Relaxed structures: Sc2Ni6B

Films of Sc2Ni6B with (111) faces were cut to different thicknesses. Each has the bulk's composition, and bare surfaces. Indices refer to the conventional cell of the ordered crystal (Fm-3m). The in-plane lattice was held at the bulk's, and all atoms relaxed.

The (111) surface of Sc2Ni6B (Fm-3m), 4.3 Å film, relaxed in r2SCAN:
9
Lattice="5.3107 0 0 -2.6553 4.5992 0 0 0 15.2602" pbc="T T F"
Sc 0 0 6.426
Ni 2.655 0.131 6.641
Ni 1.441 2.234 6.641
Ni 3.869 2.234 6.641
B 0 3.066 7.63
Ni 0 1.402 8.619
Ni -1.441 3.898 8.619
Ni 1.441 3.898 8.619
Sc 2.655 1.533 8.834

The (111) surface of Sc2Ni6B (Fm-3m), 4.3 Å film, relaxed in PBEsol:
9
Lattice="5.2881 0 0 -2.6441 4.5796 0 0 0 15.2602" pbc="T T F"
Sc 0 0 6.444
Ni 2.644 0.128 6.635
Ni 1.433 2.226 6.635
Ni 3.855 2.226 6.635
B 0 3.053 7.63
Ni 0 1.398 8.625
Ni -1.433 3.88 8.625
Ni 1.433 3.88 8.625
Sc 2.644 1.527 8.816

The (111) surface of Sc2Ni6B (Fm-3m), 8.6 Å film, relaxed in r2SCAN:
18
Lattice="5.3107 0 0 -2.6553 4.5992 0 0 0 19.5781" pbc="T T F"
Sc 0 0 6.421
Ni 2.655 0.106 6.604
Ni 1.419 2.247 6.604
Ni 3.891 2.247 6.604
B 0 3.066 7.626
Ni 0 1.439 8.739
Sc 2.655 1.533 8.721
Ni -1.409 3.88 8.739
Ni 1.409 3.88 8.739
Ni 1.246 0.719 10.839
Ni 4.065 0.719 10.839
Ni 2.655 3.16 10.839
Sc 0 3.066 10.857
B 2.655 1.533 11.952
Ni -1.236 2.353 12.974
Ni 1.236 2.353 12.974
Ni 0 4.493 12.974
Sc 0 0 13.158

The (111) surface of Sc2Ni6B (Fm-3m), 8.6 Å film, relaxed in PBEsol:
18
Lattice="5.2881 0 0 -2.6441 4.5796 0 0 0 19.5781" pbc="T T F"
Sc 0 0 6.448
Ni 2.644 0.104 6.607
Ni 1.412 2.238 6.607
Ni 3.876 2.238 6.607
B 0 3.053 7.636
Ni 0 1.433 8.747
Sc 2.644 1.527 8.717
Ni -1.403 3.863 8.747
Ni 1.403 3.863 8.747
Ni 1.241 0.717 10.831
Ni 4.047 0.717 10.831
Ni 2.644 3.147 10.831
Sc 0 3.053 10.861
B 2.644 1.527 11.942
Ni -1.232 2.342 12.971
Ni 1.232 2.342 12.971
Ni 0 4.475 12.971
Sc 0 0 13.13

The (111) surface of Sc2Ni6B (Fm-3m), 13.0 Å film, relaxed in r2SCAN:
27
Lattice="5.3107 0 0 -2.6553 4.5992 0 0 0 23.8959" pbc="T T F"
Sc 0 0 6.397
Ni 2.655 0.093 6.571
Ni 1.408 2.253 6.571
Ni 3.902 2.253 6.571
B 0 3.066 7.612
Ni 0 1.444 8.749
Sc 2.655 1.533 8.672
Ni -1.405 3.877 8.749
Ni 1.405 3.877 8.749
Ni 1.266 0.731 10.828
Ni 4.044 0.731 10.828
Sc 0 3.066 10.85
Ni 2.655 3.137 10.828
B 2.655 1.533 11.948
Sc 0 0 13.046
Ni -1.266 2.335 13.068
Ni 1.266 2.335 13.068
Ni 0 4.528 13.068
Ni 0 1.622 15.147
Ni -1.251 3.788 15.147
Ni 1.251 3.788 15.147
Sc 2.655 1.533 15.224
B 0 0 16.284
Ni 1.408 0.813 17.325
Ni 3.902 0.813 17.325
Ni 2.655 2.973 17.325
Sc 0 3.066 17.499

The (111) surface of Sc2Ni6B (Fm-3m), 13.0 Å film, relaxed in PBEsol:
27
Lattice="5.2881 0 0 -2.6441 4.5796 0 0 0 23.8959" pbc="T T F"
Sc 0 0 6.434
Ni 2.644 0.092 6.582
Ni 1.402 2.244 6.582
Ni 3.887 2.244 6.582
B 0 3.053 7.63
Sc 2.644 1.527 8.677
Ni 0 1.439 8.765
Ni -1.398 3.86 8.765
Ni 1.398 3.86 8.765
Ni 1.261 0.728 10.828
Ni 4.028 0.728 10.828
Ni 2.644 3.124 10.828
Sc 0 3.053 10.859
B 2.644 1.527 11.948
Sc 0 0 13.036
Ni -1.261 2.325 13.068
Ni 1.261 2.325 13.068
Ni 0 4.509 13.068
Ni 0 1.615 15.131
Ni -1.246 3.772 15.131
Ni 1.246 3.772 15.131
Sc 2.644 1.527 15.219
B 0 0 16.266
Ni 1.402 0.809 17.314
Ni 3.887 0.809 17.314
Ni 2.644 2.961 17.314
Sc 0 3.053 17.462

The (111) surface of Sc2Ni6B (Fm-3m), 17.3 Å film, relaxed in r2SCAN:
36
Lattice="5.3107 0 0 -2.6553 4.5992 0 0 0 28.2138" pbc="T T F"
Sc 0 0 6.394
Ni 2.655 0.091 6.571
Ni 1.406 2.254 6.571
Ni 3.904 2.254 6.571
B 0 3.066 7.615
Sc 2.655 1.533 8.67
Ni 0 1.443 8.753
Ni -1.406 3.878 8.753
Ni 1.406 3.878 8.753
Ni 1.268 0.732 10.832
Ni 4.042 0.732 10.832
Sc 0 3.066 10.843
Ni 2.655 3.135 10.832
B 2.655 1.533 11.952
Sc 0 0 13.025
Ni -1.263 2.337 13.075
Ni 1.263 2.337 13.075
Ni 0 4.525 13.075
Ni 0 1.607 15.139
Ni -1.263 3.796 15.139
Ni 1.263 3.796 15.139
Sc 2.655 1.533 15.189
B 0 0 16.262
Ni 1.387 0.801 17.382
Ni 3.924 0.801 17.382
Ni 2.655 2.998 17.382
Sc 0 3.066 17.371
Sc 0 0 19.544
Ni 2.655 0.09 19.461
Ni 1.406 2.254 19.461
Ni 3.905 2.254 19.461
B 0 3.066 20.599
Ni 0 1.442 21.643
Ni -1.406 3.878 21.643
Ni 1.406 3.878 21.643
Sc 2.655 1.533 21.82

The (111) surface of Sc2Ni6B (Fm-3m), 17.3 Å film, relaxed in PBEsol:
36
Lattice="5.2881 0 0 -2.6441 4.5796 0 0 0 28.2138" pbc="T T F"
Sc 0 0 6.44
Ni 2.644 0.09 6.589
Ni 1.4 2.245 6.589
Ni 3.888 2.245 6.589
B 0 3.053 7.64
Sc 2.644 1.527 8.683
Ni 0 1.437 8.776
Ni -1.399 3.861 8.776
Ni 1.399 3.861 8.776
Ni 1.262 0.728 10.841
Ni 4.026 0.728 10.841
Ni 2.644 3.123 10.841
Sc 0 3.053 10.859
B 2.644 1.527 11.96
Sc 0 0 13.027
Ni -1.257 2.327 13.081
Ni 1.257 2.327 13.081
Ni 0 4.505 13.081
Ni 0 1.601 15.133
Ni -1.257 3.779 15.133
Ni 1.257 3.779 15.133
Sc 2.644 1.527 15.187
B 0 0 16.254
Ni 1.382 0.798 17.373
Ni 3.906 0.798 17.373
Ni 2.644 2.983 17.373
Sc 0 3.053 17.355
Ni 2.644 0.089 19.438
Ni 1.399 2.245 19.438
Ni 3.889 2.245 19.438
Sc 0 0 19.531
B 0 3.053 20.574
Ni 0 1.437 21.625
Ni -1.4 3.861 21.625
Ni 1.4 3.861 21.625
Sc 2.644 1.527 21.774
